Relaxed structures: Yb16AlPt15Bi16

A second Al atom was put on Pt sites at different distances from the first, in Al-doped YbPtBi. All runs used one cell of 48 atoms, in which the atoms and the lattice relaxed.

Yb16AlPt15Bi16 (I-43m), relaxed in r2SCAN:
{"group": "I-43m", "cell": {"a": 13.445}, "sites": [["Al", "2a", 0, 0, 0], ["Bi", "8c", 0.1244, 0.1244, 0.1244], ["Bi", "24g", 0.1234, 0.375, 0.375], ["Pt", "6b", 0, 0, 0.5], ["Pt", "24g", 0.0012, 0.2515, 0.7485], ["Yb", "8c", 0.1311, 0.1311, 0.8689], ["Yb", "24g", 0.1246, 0.1246, 0.3744]]}

Yb16AlPt15Bi16 (I-43m), relaxed in PBEsol:
{"group": "I-43m", "cell": {"a": 13.344}, "sites": [["Al", "2a", 0, 0, 0], ["Bi", "8c", 0.1251, 0.1251, 0.1251], ["Bi", "24g", 0.1237, 0.375, 0.375], ["Pt", "6b", 0, 0, 0.5], ["Pt", "24g", 0.001, 0.2512, 0.7488], ["Yb", "8c", 0.1304, 0.1304, 0.8696], ["Yb", "24g", 0.1247, 0.1247, 0.3747]]}

Yb8AlPt7Bi8 (Fmm2), close pair, relaxed in r2SCAN:
{"group": "Fmm2", "cell": {"a": 19.032, "b": 19.06, "c": 13.489}, "sites": [["Al", "8d", 0.1256, 0, 0.8765], ["Bi", "4a", 0, 0, 0.2533], ["Bi", "4a", 0, 0, 0.7487], ["Bi", "8b", 0.25, 0.25, 0.2497], ["Bi", "8c", 0, 0.2486, 0.2495], ["Bi", "8d", 0.2489, 0, 0.7521], ["Bi", "16e", 0.1243, 0.126, 0.4986], ["Bi", "16e", 0.1258, 0.125, 0.9999], ["Pt", "8c", 0, 0.1257, 0.1283], ["Pt", "8c", 0, 0.1279, 0.6211], ["Pt", "8d", 0.1237, 0, 0.3762], ["Pt", "16e", 0.1251, 0.2485, 0.3737], ["Pt", "16e", 0.2489, 0.1265, 0.6251], ["Yb", "4a", 0, 0, 0.0136], ["Yb", "4a", 0, 0, 0.5002], ["Yb", "8b", 0.25, 0.25, 0.4992], ["Yb", "8c", 0, 0.2488, 0.9987], ["Yb", "8d", 0.2431, 0, 0.5072], ["Yb", "16e", 0.1243, 0.131, 0.7444], ["Yb", "16e", 0.1255, 0.1246, 0.2501]]}

Yb8AlPt7Bi8 (Fmm2), close pair, relaxed in PBEsol:
{"group": "Fmm2", "cell": {"a": 18.891, "b": 18.909, "c": 13.384}, "sites": [["Al", "8d", 0.1256, 0, 0.1237], ["Bi", "4a", 0, 0, 0.2525], ["Bi", "4a", 0, 0, 0.7473], ["Bi", "8b", 0.25, 0.25, 0.2501], ["Bi", "8c", 0, 0.2489, 0.7503], ["Bi", "8d", 0.2497, 0, 0.2489], ["Bi", "16e", 0.1244, 0.1258, 0.5012], ["Bi", "16e", 0.1257, 0.1256, 0.9995], ["Pt", "8c", 0, 0.1255, 0.8723], ["Pt", "8c", 0, 0.1273, 0.3782], ["Pt", "8d", 0.1239, 0, 0.624], ["Pt", "16e", 0.1251, 0.2489, 0.6261], ["Pt", "16e", 0.249, 0.1261, 0.3749], ["Yb", "4a", 0, 0, 0.5002], ["Yb", "4a", 0, 0, 0.9881], ["Yb", "8b", 0.25, 0.25, 0.0006], ["Yb", "8c", 0, 0.2492, 0.001], ["Yb", "8d", 0.244, 0, 0.494], ["Yb", "16e", 0.1244, 0.1302, 0.2549], ["Yb", "16e", 0.1253, 0.1248, 0.7498]]}

Yb8AlPt7Bi8 (P-4m2), far pair, relaxed in r2SCAN:
{"group": "P-4m2", "cell": {"a": 9.523, "c": 6.74}, "sites": [["Al", "1b", 0.5, 0.5, 0], ["Bi", "4j", 0, 0.2475, 0.2502], ["Bi", "4k", 0.2507, 0.5, 0.7537], ["Pt", "1a", 0, 0, 0], ["Pt", "2g", 0, 0.5, 0.0042], ["Pt", "4i", 0.2472, 0.2472, 0.5], ["Yb", "4j", 0, 0.2498, 0.7514], ["Yb", "4k", 0.2386, 0.5, 0.263]]}

Yb8AlPt7Bi8 (P-4m2), far pair, relaxed in PBEsol:
{"group": "P-4m2", "cell": {"a": 9.449, "c": 6.689}, "sites": [["Al", "1b", 0.5, 0.5, 0], ["Bi", "4j", 0, 0.2478, 0.2501], ["Bi", "4k", 0.2496, 0.5, 0.7519], ["Pt", "1a", 0, 0, 0], ["Pt", "2g", 0, 0.5, 0.0034], ["Pt", "4i", 0.2478, 0.2478, 0.5], ["Yb", "4j", 0, 0.2496, 0.7511], ["Yb", "4k", 0.2399, 0.5, 0.261]]}
